Fe3Ni6GeSi2 (P-3m1)

Fe3Ni6GeSi2 was modelled from Fe3Co6GeSi2 (P-3m1; itself made from Co2FeSi by substitution) by replacing Co by Ni.

Method
We optimised the atoms and lattice with plane-wave PBEsol in Quantum ESPRESSO, keeping the symmetry. For comparison we relaxed it with the machine-learned potential MACE-MPA-0.

Computing times, on virtual CPUs of a shared server
Method | k-points | One run
PBEsol (Quantum ESPRESSO) | 9×9×3 | 6.7 min on 8 CPUs
MACE-MPA-0 | n/a | under 1 s on 1 CPU
One run is the wall time to compute the 12-atom cell from scratch, at fixed geometry with those k-points, plus any analysis of its bands, orbitals and charges, which differs between methods.

A machine-learned potential finds that this structure, once disturbed, distorts and gains at least 31 meV per atom. The density of states is a broadened average over interpolated bands, and can be 20% or more from the value at the Fermi level itself. The spins were started parallel, and another order may lie lower.

Structure
The crystal is trigonal (P-3m1). Its primitive cell in POSCAR format:
Fe3Ni6GeSi2
1.0
3.9616 0 0
-1.9808 3.4308 0
0 0 9.7411
Si Fe Ni Ge
2 3 6 1
Direct
0.3333 0.6667 0.1624
0.6667 0.3333 0.8376
0 0 0
0.6667 0.3333 0.3357
0.3333 0.6667 0.6643
0 0 0.2442
0.6667 0.3333 0.0874
0.6667 0.3333 0.5939
0.3333 0.6667 0.4061
0.3333 0.6667 0.9126
0 0 0.7558
0 0 0.5

Stability
At 0 K, MACE-MPA-0 finds it unstable against strain.

Properties
Formation energy (eV/atom): PBEsol gives −0.265, MACE-MPA-0 gives −0.198
Spin moment per atom (μB): PBEsol gives 0.78
Volume per atom (Å³): PBEsol gives 11.03, MACE-MPA-0 gives 11.68
Density of states within 0.4 eV of E_F (states/eV per atom): PBEsol gives 0.96

It has no band gap in PBEsol, and the states at the Fermi level are mainly Fe d and Ni d.